Relaxed structures: Nb2W2Se5Te3

In Nb2W2Se5Te3, one Te atom in 6 (site 3 of 3) was replaced by P or Bi. All runs used one cell of 24 atoms, in which the atoms and the lattice relaxed.

Nb2W2Se5Te3 (P1), relaxed in r2SCAN+D3(BJ) (VASP):
24
Lattice="0.0001 6.9236 0.0004 1.2294 3.4614 -5.8767 -13.6593 -1.7311 0.2059" pbc="T T T"
Te -7.289 3.461 -5.626
Te -7.289 6.923 -5.626
Se -0.644 5.192 -5.213
Se -0.644 8.654 -5.213
W -2.423 3.462 -4.569
W -2.423 6.923 -4.569
Nb -9.479 3.461 -3.895
Nb -9.479 6.923 -3.895
Se -11.298 1.73 -3.382
Se -11.297 5.192 -3.382
Se -4.43 3.462 -3.002
Se -4.43 6.924 -3.002
Te -7.722 1.731 -2.628
Te -7.722 5.192 -2.628
Se -1.208 3.462 -2.33
Se -1.208 6.923 -2.33
Nb -3.024 1.731 -1.687
Nb -3.024 5.193 -1.687
W -10.034 1.731 -1.211
W -10.033 5.193 -1.211
Te -12.011 0 -0.482
Te -12.011 3.462 -0.482
Se -5.018 1.731 0.004
Se -5.018 5.193 0.004

Nb2W2Se5Te3 (P1), relaxed in rev-vdW-DF2 (VASP):
24
Lattice="-0.0004 6.9017 0.0003 1.2302 3.4505 -5.8755 -13.6474 -1.7246 0.2108" pbc="T T T"
Te -7.251 3.451 -5.615
Te -7.251 6.902 -5.615
Se -0.618 5.177 -5.207
Se -0.618 8.627 -5.207
W -2.421 3.451 -4.57
W -2.421 6.902 -4.57
Nb -9.468 3.45 -3.9
Nb -9.468 6.901 -3.9
Se -11.31 1.725 -3.387
Se -11.311 5.176 -3.386
Se -4.449 3.451 -3.003
Se -4.45 6.902 -3.003
Te -7.686 1.726 -2.617
Te -7.686 5.177 -2.617
Se -1.188 3.451 -2.321
Se -1.188 6.902 -2.321
Nb -3.026 1.726 -1.678
Nb -3.026 5.177 -1.677
W -10.019 1.726 -1.205
W -10.02 5.177 -1.204
Te -12.026 0 -0.482
Te -12.026 3.451 -0.482
Se -5.042 1.726 -0.001
Se -5.042 5.177 -0.001

P substituting for Te (site 3 of 3) in Nb2W2Se5Te3 (P1), 1 in 6, relaxed in r2SCAN+D3(BJ) (VASP):
24
Lattice="0.0013 6.8845 0.0003 1.2353 3.4423 -5.8566 -13.6119 -1.7237 0.2275" pbc="T T T"
Te -7.193 3.435 -5.572
Te -7.193 6.888 -5.573
Se -0.632 5.164 -5.197
Se -0.638 8.603 -5.198
W -2.416 3.448 -4.552
W -2.419 6.877 -4.554
Nb -9.383 3.432 -3.82
Nb -9.382 6.891 -3.819
Se -11.279 1.719 -3.345
Se -11.25 5.162 -3.339
Se -4.436 3.435 -2.999
Se -4.436 6.891 -2.998
P -8.085 1.719 -2.675
Te -7.595 5.161 -2.576
Se -1.198 3.442 -2.317
Se -1.196 6.883 -2.321
Nb -3.016 1.72 -1.686
Nb -3.02 5.163 -1.691
W -9.914 1.718 -1.189
W -9.941 5.163 -1.207
Te -11.921 -0.01 -0.451
Te -11.92 3.449 -0.451
Se -5.025 1.72 -0.012
Se -5.014 5.164 -0.001

P substituting for Te (site 3 of 3) in Nb2W2Se5Te3 (P1), 1 in 6, relaxed in rev-vdW-DF2 (VASP):
24
Lattice="0.0013 6.8512 0.0005 1.2303 3.4254 -5.8498 -13.62 -1.7153 0.2137" pbc="T T T"
Te -7.169 3.412 -5.569
Te -7.177 6.859 -5.574
Se -0.61 5.138 -5.189
Se -0.62 8.562 -5.191
W -2.424 6.841 -4.552
W -2.421 3.434 -4.549
Nb -9.394 3.442 -3.847
Nb -9.394 6.83 -3.844
Se -11.283 1.711 -3.355
Se -11.302 5.138 -3.362
Se -4.463 3.417 -2.998
Se -4.463 6.859 -2.998
P -8.093 1.712 -2.674
Te -7.56 5.138 -2.579
Se -1.18 3.426 -2.309
Se -1.178 6.849 -2.314
Nb -3.019 1.712 -1.675
Nb -3.025 5.138 -1.685
W -9.922 1.701 -1.172
W -9.946 5.144 -1.222
Te -11.967 -0.015 -0.468
Te -11.958 3.436 -0.47
Se -5.054 1.712 -0.023
Se -5.038 5.139 -0.009

Bi substituting for Te (site 3 of 3) in Nb2W2Se5Te3 (P1), 1 in 6, relaxed in r2SCAN+D3(BJ) (VASP):
24
Lattice="-0.0008 6.8116 -0.0001 1.2169 3.4058 -5.8323 -13.8791 -1.7013 0.1308" pbc="T T T"
Te -7.459 3.405 -5.645
Te -7.46 6.816 -5.645
Se -0.685 5.11 -5.187
Se -0.679 8.513 -5.186
W -2.47 3.398 -4.554
W -2.471 6.818 -4.547
Nb -9.704 3.303 -3.957
Nb -9.705 6.917 -3.957
Se -11.625 1.704 -3.446
Se -11.457 5.11 -3.429
Se -4.491 3.407 -2.999
Se -4.497 6.81 -3.001
Bi -7.544 1.706 -2.568
Te -7.947 5.111 -2.648
Se -1.249 3.407 -2.321
Se -1.242 6.811 -2.318
Nb -3.068 1.698 -1.682
Nb -3.072 5.113 -1.675
W -10.244 1.705 -1.33
W -10.241 5.11 -1.186
Te -12.245 0.026 -0.554
Te -12.245 3.382 -0.554
Se -5.071 1.704 -0.012
Se -5.084 5.107 -0.019

Bi substituting for Te (site 3 of 3) in Nb2W2Se5Te3 (P1), 1 in 6, relaxed in rev-vdW-DF2 (VASP):
24
Lattice="-0.0006 6.8118 0.0002 1.2173 3.4056 -5.8233 -13.874 -1.7018 0.1322" pbc="T T T"
Te -7.429 3.406 -5.63
Te -7.43 6.814 -5.631
Se -0.662 5.11 -5.172
Se -0.651 8.514 -5.171
W -2.468 3.395 -4.549
W -2.468 6.822 -4.544
Nb -9.7 3.306 -3.95
Nb -9.7 6.913 -3.951
Se -11.643 1.704 -3.449
Se -11.474 5.11 -3.43
Se -4.511 3.409 -2.996
Se -4.514 6.808 -2.997
Bi -7.508 1.703 -2.558
Te -7.926 5.11 -2.644
Se -1.231 3.407 -2.308
Se -1.225 6.811 -2.305
Nb -3.07 1.7 -1.673
Nb -3.074 5.111 -1.661
W -10.24 1.704 -1.33
W -10.234 5.111 -1.184
Te -12.262 0.025 -0.557
Te -12.262 3.384 -0.558
Se -5.093 1.704 -0.015
Se -5.111 5.108 -0.025
